NiPSe (P3m1)

NiPSe was modelled from NiSbTe (P3m1) by replacing Sb by P, then replacing Te by Se.

How was it computed?
r2SCAN+rVV10: meta-GGA DFT (our DFT code), gave the structure
HSE06: hybrid DFT (our DFT code), at the r2SCAN+rVV10 geometry
rVV10: plane-wave DFT (our DFT code), relaxed for itself

Computing times, on virtual CPUs of a shared AMD EPYC server
Method | k-points | One run
r2SCAN+rVV10 (our DFT code) | 11×11×7 | 24 s on 1 CPU
r2SCAN+rVV10 (VASP) | 11×11×7 | not given
rVV10 (our DFT code) | 11×11×7 | 21 s on 1 CPU
MS2 (GPAW) | 11×11×7 | not given
HSE06 (our DFT code) | 9×9×6 | 40 s on 2 CPUs
RPA@r2SCAN (VASP) | n/a | not given
PBEsol+DMFT (w2dynamics) | 18×18×12 | not given
One run is the wall time to compute the 3-atom cell from scratch, at fixed geometry with those k-points, plus any analysis of its bands, orbitals and charges, which differs between methods. The RPA's time for a cell covers about twenty starts of its program, on the primitive cell and several k-meshes, which count as one run. DMFT's k-points and times are for primitive cells, which can have fewer atoms, and one run covers its bands and all the iterations of its loop.

A machine-learned potential finds that this structure, once disturbed, distorts and gains at least 65 meV per atom. The properties listed below are for a state with no moment on Ni. The formation energy's elemental references include orthorhombic P. The Fermi velocity is from interpolated bands, which at times puts it 10 to 20% too low. HSE06 tends to make a metal's bands too wide and its moments too large, so a GGA is often nearer to measurement. The density of states is a broadened average over interpolated bands, and can be 20% or more from the value at the Fermi level itself.

Where are the atoms?
The crystal is trigonal (P3m1). Its primitive cell in extended XYZ format, in Å:
3
Lattice="3.5093 0 0 -1.7547 3.0392 0 0 0 4.5346" pbc="T T T"
Ni 0 0 0.104
P 0 2.026 1.068
Se 1.755 1.013 3.395

What does the calculation predict?
Property | Method and value
Formation energy (eV/atom) | r2SCAN+rVV10 gives −0.176, rVV10 gives −0.123
Volume per atom (Å³) | r2SCAN+rVV10 gives 16.12, rVV10 gives 17.32
Density of states at E_F (states/eV per atom) | r2SCAN+rVV10 gives 0.36, HSE06 gives 0.29, rVV10 gives 0.43
Mean Fermi velocity (10⁵ m/s) | r2SCAN+rVV10 gives 6.9, HSE06 gives 8.3, rVV10 gives 5.9

It has no band gap in r2SCAN+rVV10, and the states at the Fermi level are mainly Se p, P p and Ni d. It has none in HSE06 either. Dynamical mean-field theory (PBEsol+DMFT in w2dynamics; U = 8.5 eV and J = 0.93 eV on Ni d; a static U of 2 eV on P p and 3 eV on Se p) describes the paramagnet at 600 K. Such results depend on U and J, and some true Mott insulators stay metals. The paramagnet is a Fermi liquid. It has a mass enhancement of 1.1 and no large unscreened d moment.

What is known of its stability?
At 0 K, rVV10 finds it unstable against strain. The RPA's numerical error is about 5 meV per atom in a crystal with a clear gap and 15 in one without, or at times three times that, so it doesn't resolve smaller differences. Its formation energies count from magnetic elements whose own energies can be 0.1 to 0.2 eV per atom off. In RPA@r2SCAN (VASP), at the r2SCAN+rVV10 geometry, this crystal's formation energy from the elements is −0.099 eV/atom.